Relaxed structures: NbWGeSi3

Biaxial strain was applied to NbWGeSi3 in the (100) plane. Positive strain is tensile. Indices refer to the conventional cell of the ordered crystal (Amm2). The atoms and the rest of the lattice relaxed, so that the only stress is the imposed one.

NbWGeSi3 (Amm2), +1.2% biaxial strain in the (100) plane, relaxed in PBEsol (GPAW):
{"group": "Amm2", "cell": {"a": 4.593, "b": 4.659, "c": 8.171}, "sites": [["Ge", "2b", 0.5, 0, 0.8326], ["Nb", "2b", 0.5, 0, 0.4997], ["Si", "2a", 0, 0, 0.3354], ["Si", "2a", 0, 0, 0.6626], ["Si", "2b", 0.5, 0, 0.1659], ["W", "2a", 0, 0, 0.0038]]}

NbWGeSi3 (Amm2), +1.2% biaxial strain in the (100) plane, relaxed in PBE (CP2K):
{"group": "Amm2", "cell": {"a": 4.641, "b": 4.71, "c": 8.234}, "sites": [["Ge", "2b", 0.5, 0, 0.8329], ["Nb", "2b", 0.5, 0, 0.4999], ["Si", "2a", 0, 0, 0.3353], ["Si", "2a", 0, 0, 0.6618], ["Si", "2b", 0.5, 0, 0.1653], ["W", "2a", 0, 0, 0.0048]]}

NbWGeSi3 (Amm2), +2.4% biaxial strain in the (100) plane, relaxed in PBEsol (GPAW):
{"group": "Amm2", "cell": {"a": 4.577, "b": 4.714, "c": 8.268}, "sites": [["Ge", "2b", 0.5, 0, 0.8329], ["Nb", "2b", 0.5, 0, 0.4997], ["Si", "2a", 0, 0, 0.3356], ["Si", "2a", 0, 0, 0.6619], ["Si", "2b", 0.5, 0, 0.1654], ["W", "2a", 0, 0, 0.0044]]}

NbWGeSi3 (Amm2), +2.4% biaxial strain in the (100) plane, relaxed in PBE (CP2K):
{"group": "Amm2", "cell": {"a": 4.625, "b": 4.766, "c": 8.332}, "sites": [["Ge", "2b", 0.5, 0, 0.8332], ["Nb", "2b", 0.5, 0, 0.4999], ["Si", "2a", 0, 0, 0.3356], ["Si", "2a", 0, 0, 0.661], ["Si", "2b", 0.5, 0, 0.1648], ["W", "2a", 0, 0, 0.0056]]}

NbWGeSi3 (Amm2), +3.6% biaxial strain in the (100) plane, relaxed in PBEsol (GPAW):
{"group": "Amm2", "cell": {"a": 4.561, "b": 4.77, "c": 8.365}, "sites": [["Ge", "2b", 0.5, 0, 0.8333], ["Nb", "2b", 0.5, 0, 0.4996], ["Si", "2a", 0, 0, 0.3358], ["Si", "2a", 0, 0, 0.6611], ["Si", "2b", 0.5, 0, 0.165], ["W", "2a", 0, 0, 0.0052]]}

NbWGeSi3 (Amm2), +3.6% biaxial strain in the (100) plane, relaxed in PBE (CP2K):
{"group": "Amm2", "cell": {"a": 4.609, "b": 4.822, "c": 8.43}, "sites": [["Ge", "2b", 0.5, 0, 0.8335], ["Nb", "2b", 0.5, 0, 0.4998], ["Si", "2a", 0, 0, 0.3358], ["Si", "2a", 0, 0, 0.6599], ["Si", "2b", 0.5, 0, 0.1643], ["W", "2a", 0, 0, 0.0067]]}

NbWGeSi3 (Amm2), +3.6% biaxial strain in the (100) plane, other dimensions held, relaxed in PBEsol (GPAW):
{"group": "Amm2", "cell": {"a": 4.609, "b": 4.77, "c": 8.365}, "sites": [["Ge", "2b", 0.5, 0, 0.8335], ["Nb", "2b", 0.5, 0, 0.4997], ["Si", "2a", 0, 0, 0.3364], ["Si", "2a", 0, 0, 0.6607], ["Si", "2b", 0.5, 0, 0.1646], ["W", "2a", 0, 0, 0.0051]]}

NbWGeSi3 (Amm2), +3.6% biaxial strain in the (100) plane, other dimensions held, relaxed in PBE (CP2K):
{"group": "Amm2", "cell": {"a": 4.656, "b": 4.822, "c": 8.43}, "sites": [["Ge", "2b", 0.5, 0, 0.8337], ["Nb", "2b", 0.5, 0, 0.4999], ["Si", "2a", 0, 0, 0.3363], ["Si", "2a", 0, 0, 0.6596], ["Si", "2b", 0.5, 0, 0.1639], ["W", "2a", 0, 0, 0.0066]]}
